Relaxed structures: Ag3AsSe4

In Ag3AsSe4, every Ag atom was replaced by Li or Au. Each began in the structure of Ag3AsSe4, and the atoms and the lattice relaxed within its symmetry.

Ag3AsSe4 (P-43m), relaxed in SCAN+rVV10 (VASP):
{"group": "P-43m", "cell": {"a": 5.892}, "sites": [["Ag", "3c", 0, 0.5, 0.5], ["As", "1a", 0, 0, 0], ["Se", "4e", 0.2356, 0.2356, 0.2356]]}

Li3AsSe4 (P-43m), relaxed in PBEsol (VASP):
{"group": "P-43m", "cell": {"a": 5.728}, "sites": [["As", "1a", 0, 0, 0], ["Li", "3c", 0, 0.5, 0.5], ["Se", "4e", 0.2364, 0.2364, 0.2364]]}

Li3AsSe4 (P-43m), relaxed in SCAN+rVV10 (VASP):
{"group": "P-43m", "cell": {"a": 5.715}, "sites": [["As", "1a", 0, 0, 0], ["Li", "3c", 0, 0.5, 0.5], ["Se", "4e", 0.2364, 0.2364, 0.2364]]}

Au3AsSe4 (P-43m), relaxed in SCAN+rVV10 (VASP):
{"group": "P-43m", "cell": {"a": 5.829}, "sites": [["As", "1a", 0, 0, 0], ["Au", "3c", 0, 0.5, 0.5], ["Se", "4e", 0.2494, 0.2494, 0.2494]]}

Au3AsSe4 (P-43m), held on the lattice of Ag3AsSe4, relaxed in r2SCAN (VASP):
{"group": "P-43m", "cell": {"a": 5.935}, "sites": [["As", "1a", 0, 0, 0], ["Au", "3c", 0, 0.5, 0.5], ["Se", "4e", 0.2458, 0.2458, 0.2458]]}

Au3AsSe4 (P-43m), held on the lattice of Ag3AsSe4, relaxed in PBEsol (VASP):
{"group": "P-43m", "cell": {"a": 5.872}, "sites": [["As", "1a", 0, 0, 0], ["Au", "3c", 0, 0.5, 0.5], ["Se", "4e", 0.2487, 0.2487, 0.2487]]}

Au3AsSe4 (P-43m), held on the lattice of Ag3AsSe4, relaxed in SCAN+rVV10 (VASP):
{"group": "P-43m", "cell": {"a": 5.892}, "sites": [["As", "1a", 0, 0, 0], ["Au", "3c", 0, 0.5, 0.5], ["Se", "4e", 0.2494, 0.2494, 0.2494]]}
